Orthorhombic Nb3MoCN2 from first principles

The starting structure is that of Nb4N3 (I4/mmm), with 1/4 of the Nb replaced by Mo and 1/3 of the N replaced by C in one ordered arrangement.

Our DFT code relaxed the cell in r2SCAN, with our DFT code's soft PAW datasets, plane waves to 500 eV, Gaussian smearing of 0.1 eV. A copy was also relaxed with the hybrid HSE06 (our DFT code).

Computing times, on virtual CPUs of a shared AMD EPYC server
Method | k-points | One run
r2SCAN (our DFT code) | 12×12×12 | 3.3 min on 1 CPU
r2SCAN+SOC (our DFT code) | 12×12×12 | 2.8 min on 2 CPUs
MS-B86bl (VASP) | 12×12×12 | not given
HSE06 (our DFT code) | 10×10×10 | 58 s on 8 CPUs
HISS (our DFT code) | 10×10×10 | 71 s on 8 CPUs
PBEsol+DMFT (w2dynamics) | 10×10×10 | not given
One run is the wall time to compute the 7-atom cell from scratch, at fixed geometry with those k-points, plus any analysis of its bands, orbitals and charges, which differs between methods. DMFT's k-points and times are for primitive cells, which can have fewer atoms, and one run covers its bands and all the iterations of its loop.

The formation energy's elemental references include diamond-cubic C. The resistivity is only the part that phonons cause in a perfect, ordered crystal, by the Boltzmann equation with harmonic phonons and no thermal expansion. In tests, half of 74 compounds measured 1.1 to 2 times r2SCAN's value, or 1.2 to 2.1 times PBEsol's, in part from their defects. A quarter measured more, carbides often several times as much, and a few about a third less than was computed. With a mean free path under about 3 nm a real metal's resistivity begins to saturate. That is left out, and may be why PBEsol puts titanium's and vanadium's about 25% high. Vanadium's is 60% high in r2SCAN, which makes its coupling too strong. The mean over directions is the inverse of the mean conductivity, and is near a polycrystal's value. HSE06 tends to make a metal's bands too wide and its moments too large, so a GGA is often nearer to measurement.

data_Nb3MoCN2
_symmetry_space_group_name_H-M 'Imm2'
_symmetry_Int_Tables_number 44
_cell_length_a 4.388
_cell_length_b 4.388
_cell_length_c 8.599
_cell_angle_alpha 90
_cell_angle_beta 90
_cell_angle_gamma 90
loop_
_atom_site_label
_atom_site_fract_x
_atom_site_fract_y
_atom_site_fract_z
C1 0 0.5 0.2524
N1 0.5 0 0.2504
N2 0 0 0.9996
Nb1 0 0.5 0.0034
Nb2 0 0 0.2516
Nb3 0 0 0.7468
Mo1 0 0.5 0.4957

Method | Formation energy (eV/atom) | Volume per atom (Å³) | Resistivity from phonons at 300 K (mean over directions), in μΩ cm
r2SCAN | −0.824 | 11.83 | 39.5
HSE06 | −0.797 | 11.59 | n/a

It has no band gap in r2SCAN, and the states at the Fermi level are mainly Nb d and Mo d. It has none in HSE06 or HISS either. Dynamical mean-field theory (PBEsol+DMFT in w2dynamics; U = 3.7 eV and J = 0.53 eV on Mo d; U = 3.1 eV and J = 0.48 eV on Nb d; a static U of 6 eV on N p) describes the paramagnet at 600 K. Such results depend on U and J, and some true Mott insulators stay metals. The paramagnet is a Fermi liquid. It has a mass enhancement of 1.1 and no large unscreened d moment.

At 0 K, r2SCAN finds no imaginary vibration in a supercell of 448 atoms, though the machine-learned potential PET-MAD-S 1.6 finds a vibration that is very soft or unstable.